Relaxed structures: Mg7Li

Biaxial strain was applied to Mg7Li in the (0001) plane. Positive strain is tensile. The atoms and the rest of the lattice relaxed, so that the only stress is the imposed one.

Mg7Li (P-6m2), relaxed in PBE+D4 (VASP):
{"group": "P-6m2", "cell": {"a": 6.348, "c": 5.056}, "sites": [["Li", "1a", 0, 0, 0], ["Mg", "1d", "1/3", "2/3", 0.5], ["Mg", "3j", 0.5003, 0.0007, 0], ["Mg", "3k", 0.3287, 0.1644, 0.5]]}

Mg7Li (P-6m2), relaxed in vdW-DF-C09 (SIESTA):
{"group": "P-6m2", "cell": {"a": 6.33, "c": 5.087}, "sites": [["Li", "1a", 0, 0, 0], ["Mg", "1d", "1/3", "2/3", 0.5], ["Mg", "3j", 0.5001, 0.0003, 0], ["Mg", "3k", 0.3293, 0.1647, 0.5]]}

Mg7Li (P-6m2), -0.5% biaxial strain in the (0001) plane, relaxed in PBE+D4 (VASP):
{"group": "P-6m2", "cell": {"a": 6.316, "c": 5.068}, "sites": [["Li", "1a", 0, 0, 0], ["Mg", "1d", "1/3", "2/3", 0.5], ["Mg", "3j", 0.5003, 0.0006, 0], ["Mg", "3k", 0.3288, 0.1644, 0.5]]}

Mg7Li (P-6m2), -0.5% biaxial strain in the (0001) plane, relaxed in vdW-DF-C09 (SIESTA):
{"group": "P-6m2", "cell": {"a": 6.298, "c": 5.098}, "sites": [["Li", "1a", 0, 0, 0], ["Mg", "1d", "1/3", "2/3", 0.5], ["Mg", "3j", 0.5002, 0.0004, 0], ["Mg", "3k", 0.3296, 0.1648, 0.5]]}

Mg7Li (P-6m2), -1% biaxial strain in the (0001) plane, relaxed in PBEsol (GPAW):
{"group": "P-6m2", "cell": {"a": 6.27, "c": 5.078}, "sites": [["Li", "1a", 0, 0, 0], ["Mg", "1d", "1/3", "2/3", 0.5], ["Mg", "3j", 0.5003, 0.0005, 0], ["Mg", "3k", 0.3294, 0.1647, 0.5]]}

Mg7Li (P-6m2), -1% biaxial strain in the (0001) plane, relaxed in PBE+D4 (VASP):
{"group": "P-6m2", "cell": {"a": 6.284, "c": 5.081}, "sites": [["Li", "1a", 0, 0, 0], ["Mg", "1d", "1/3", "2/3", 0.5], ["Mg", "3j", 0.5003, 0.0006, 0], ["Mg", "3k", 0.329, 0.1645, 0.5]]}

Mg7Li (P-6m2), -1% biaxial strain in the (0001) plane, relaxed in vdW-DF-C09 (SIESTA):
{"group": "P-6m2", "cell": {"a": 6.267, "c": 5.109}, "sites": [["Li", "1a", 0, 0, 0], ["Mg", "1d", "1/3", "2/3", 0.5], ["Mg", "3j", 0.5002, 0.0004, 0], ["Mg", "3k", 0.3296, 0.1648, 0.5]]}

Mg7Li (P-6m2), -1.5% biaxial strain in the (0001) plane, relaxed in PBEsol (GPAW):
{"group": "P-6m2", "cell": {"a": 6.238, "c": 5.092}, "sites": [["Li", "1a", 0, 0, 0], ["Mg", "1d", "1/3", "2/3", 0.5], ["Mg", "3j", 0.5002, 0.0005, 0], ["Mg", "3k", 0.3295, 0.1648, 0.5]]}

Mg7Li (P-6m2), -1.5% biaxial strain in the (0001) plane, relaxed in PBE+D4 (VASP):
{"group": "P-6m2", "cell": {"a": 6.252, "c": 5.096}, "sites": [["Li", "1a", 0, 0, 0], ["Mg", "1d", "1/3", "2/3", 0.5], ["Mg", "3j", 0.5003, 0.0005, 0], ["Mg", "3k", 0.3291, 0.1646, 0.5]]}

Mg7Li (P-6m2), -1.5% biaxial strain in the (0001) plane, relaxed in vdW-DF-C09 (SIESTA):
{"group": "P-6m2", "cell": {"a": 6.235, "c": 5.119}, "sites": [["Li", "1a", 0, 0, 0], ["Mg", "1d", "1/3", "2/3", 0.5], ["Mg", "3j", 0.5001, 0.0003, 0], ["Mg", "3k", 0.3297, 0.1648, 0.5]]}

Mg7Li (P-6m2), -1.5% biaxial strain in the (0001) plane, other dimensions held, relaxed in PBEsol (GPAW):
{"group": "P-6m2", "cell": {"a": 6.238, "c": 5.052}, "sites": [["Li", "1a", 0, 0, 0], ["Mg", "1d", "1/3", "2/3", 0.5], ["Mg", "3j", 0.5002, 0.0005, 0], ["Mg", "3k", 0.3293, 0.1646, 0.5]]}

Mg7Li (P-6m2), -1.5% biaxial strain in the (0001) plane, other dimensions held, relaxed in PBE+D4 (VASP):
{"group": "P-6m2", "cell": {"a": 6.252, "c": 5.056}, "sites": [["Li", "1a", 0, 0, 0], ["Mg", "1d", "1/3", "2/3", 0.5], ["Mg", "3j", 0.5003, 0.0005, 0], ["Mg", "3k", 0.3289, 0.1644, 0.5]]}

Mg7Li (P-6m2), -1.5% biaxial strain in the (0001) plane, other dimensions held, relaxed in vdW-DF-C09 (SIESTA):
{"group": "P-6m2", "cell": {"a": 6.235, "c": 5.087}, "sites": [["Li", "1a", 0, 0, 0], ["Mg", "1d", "1/3", "2/3", 0.5], ["Mg", "3j", 0.5001, 0.0002, 0], ["Mg", "3k", 0.3294, 0.1647, 0.5]]}
